Relaxed structures: WNiP

A uniaxial stress strained WNiP along [0001]. Positive strain is tensile. The atoms and the rest of the lattice relaxed, so that the only stress is the imposed one.

WNiP (P-62m), relaxed in r2SCAN:
{"group": "P-62m", "cell": {"a": 5.79, "c": 3.77}, "sites": [["Ni", "3g", 0, 0.7473, 0.5], ["P", "1a", 0, 0, 0], ["P", "2d", "1/3", "2/3", 0.5], ["W", "3f", 0, 0.4146, 0]]}

WNiP (P-62m), relaxed in HSE06:
{"group": "P-62m", "cell": {"a": 5.76, "c": 3.782}, "sites": [["Ni", "3g", 0, 0.7461, 0.5], ["P", "1a", 0, 0, 0], ["P", "2d", "1/3", "2/3", 0.5], ["W", "3f", 0, 0.4153, 0]]}

WNiP (P-62m), -1.2% uniaxial strain along [0001], relaxed in r2SCAN:
{"group": "P-62m", "cell": {"a": 5.813, "c": 3.724}, "sites": [["Ni", "3g", 0, 0.7478, 0.5], ["P", "1a", 0, 0, 0], ["P", "2d", "1/3", "2/3", 0.5], ["W", "3f", 0, 0.4139, 0]]}

WNiP (P-62m), -1.2% uniaxial strain along [0001], relaxed in PBEsol:
{"group": "P-62m", "cell": {"a": 5.805, "c": 3.704}, "sites": [["Ni", "3g", 0, 0.7484, 0.5], ["P", "1a", 0, 0, 0], ["P", "2d", "1/3", "2/3", 0.5], ["W", "3f", 0, 0.4144, 0]]}

WNiP (P-62m), -1.2% uniaxial strain along [0001], relaxed in HSE06:
{"group": "P-62m", "cell": {"a": 5.786, "c": 3.734}, "sites": [["Ni", "3g", 0, 0.7471, 0.5], ["P", "1a", 0, 0, 0], ["P", "2d", "1/3", "2/3", 0.5], ["W", "3f", 0, 0.4147, 0]]}

WNiP (P-62m), -2.4% uniaxial strain along [0001], relaxed in r2SCAN:
{"group": "P-62m", "cell": {"a": 5.839, "c": 3.679}, "sites": [["Ni", "3g", 0, 0.7482, 0.5], ["P", "1a", 0, 0, 0], ["P", "2d", "1/3", "2/3", 0.5], ["W", "3f", 0, 0.4133, 0]]}

WNiP (P-62m), -2.4% uniaxial strain along [0001], relaxed in PBEsol:
{"group": "P-62m", "cell": {"a": 5.832, "c": 3.659}, "sites": [["Ni", "3g", 0, 0.7488, 0.5], ["P", "1a", 0, 0, 0], ["P", "2d", "1/3", "2/3", 0.5], ["W", "3f", 0, 0.4137, 0]]}

WNiP (P-62m), -2.4% uniaxial strain along [0001], relaxed in HSE06:
{"group": "P-62m", "cell": {"a": 5.812, "c": 3.688}, "sites": [["Ni", "3g", 0, 0.7478, 0.5], ["P", "1a", 0, 0, 0], ["P", "2d", "1/3", "2/3", 0.5], ["W", "3f", 0, 0.4142, 0]]}

WNiP (P-62m), -3.6% uniaxial strain along [0001], relaxed in r2SCAN:
{"group": "P-62m", "cell": {"a": 5.868, "c": 3.634}, "sites": [["Ni", "3g", 0, 0.7487, 0.5], ["P", "1a", 0, 0, 0], ["P", "2d", "1/3", "2/3", 0.5], ["W", "3f", 0, 0.4127, 0]]}

WNiP (P-62m), -3.6% uniaxial strain along [0001], relaxed in PBEsol:
{"group": "P-62m", "cell": {"a": 5.861, "c": 3.614}, "sites": [["Ni", "3g", 0, 0.7492, 0.5], ["P", "1a", 0, 0, 0], ["P", "2d", "1/3", "2/3", 0.5], ["W", "3f", 0, 0.4132, 0]]}

WNiP (P-62m), -3.6% uniaxial strain along [0001], relaxed in HSE06:
{"group": "P-62m", "cell": {"a": 5.84, "c": 3.643}, "sites": [["Ni", "3g", 0, 0.7482, 0.5], ["P", "1a", 0, 0, 0], ["P", "2d", "1/3", "2/3", 0.5], ["W", "3f", 0, 0.4136, 0]]}

WNiP (P-62m), -3.6% uniaxial strain along [0001], other dimensions held, relaxed in r2SCAN:
{"group": "P-62m", "cell": {"a": 5.79, "c": 3.634}, "sites": [["Ni", "3g", 0, 0.7496, 0.5], ["P", "1a", 0, 0, 0], ["P", "2d", "1/3", "2/3", 0.5], ["W", "3f", 0, 0.4141, 0]]}

WNiP (P-62m), -3.6% uniaxial strain along [0001], other dimensions held, relaxed in PBEsol:
{"group": "P-62m", "cell": {"a": 5.782, "c": 3.614}, "sites": [["Ni", "3g", 0, 0.75, 0.5], ["P", "1a", 0, 0, 0], ["P", "2d", "1/3", "2/3", 0.5], ["W", "3f", 0, 0.4145, 0]]}

WNiP (P-62m), -3.6% uniaxial strain along [0001], other dimensions held, relaxed in HSE06:
{"group": "P-62m", "cell": {"a": 5.761, "c": 3.643}, "sites": [["Ni", "3g", 0, 0.7491, 0.5], ["P", "1a", 0, 0, 0], ["P", "2d", "1/3", "2/3", 0.5], ["W", "3f", 0, 0.415, 0]]}
